Rh5Co8Ni3 (P3m1)

The starting structure is that of Co (P6_3/mmc), with 5/16 of the Co replaced by Rh and 3/16 of the Co replaced by Ni in one ordered arrangement.

Our DFT code relaxed the cell in PBEsol, with our DFT code's soft PAW datasets, plane waves to 420 eV, Gaussian smearing of 0.1 eV. That geometry also served for r2SCAN (VASP). A copy was also relaxed with the machine-learned potential SevenNet-l3i5.

Computing times, on virtual CPUs of a shared AMD EPYC server
Method | k-points | One run
PBEsol (our DFT code) | 14×14×1 | 2.7 min on 1 CPU
r2SCAN (VASP) | 14×14×1 | not given
SevenNet-l3i5 | n/a | under 1 s on 1 CPU
One run is the wall time to compute the 16-atom cell from scratch, at fixed geometry with those k-points, plus any analysis of its bands, orbitals and charges, which differs between methods.

The density of states is a broadened average over interpolated bands, and can be 20% or more from the value at the Fermi level itself. The spins were started parallel, and another order may lie lower.

The crystal is trigonal (P3m1). Its primitive cell in fractional coordinates:
a, b, c = 2.569, 2.569, 32.526 Å; α, β, γ = 90°, 90°, 120°
Co 0.6667 0.3333 0.0986
Co 0.3333 0.6667 0.1579
Co 0.6667 0.3333 0.2173
Co 0.3333 0.6667 0.4058
Co 0.3333 0.6667 0.5256
Co 0.6667 0.3333 0.5841
Co 0.6667 0.3333 0.8511
Co 0.3333 0.6667 0.9097
Ni 0.3333 0.6667 0.0393
Ni 0.3333 0.6667 0.2766
Ni 0.6667 0.3333 0.4654
Rh 0.6667 0.3333 0.3421
Rh 0.3333 0.6667 0.6481
Rh 0.6667 0.3333 0.7176
Rh 0.3333 0.6667 0.787
Rh 0.6667 0.3333 0.9739

At 0 K, PBEsol finds no imaginary vibration at the zone centre. In PBEsol it is unstable against its elements.

Property | PBEsol | SevenNet-l3i5 | r2SCAN
Formation energy (eV/atom) | 0.070 | 0.042 | n/a
Bulk modulus (GPa) | 248 | 222 | n/a
Density of states within 0.4 eV of E_F (states/eV per atom) | 1.18 | n/a | 0.93
Shear modulus (GPa) | 118 | 70 | n/a

The hybrid HSE06 in our DFT code has no result, as its electronic state failed the program's own checks.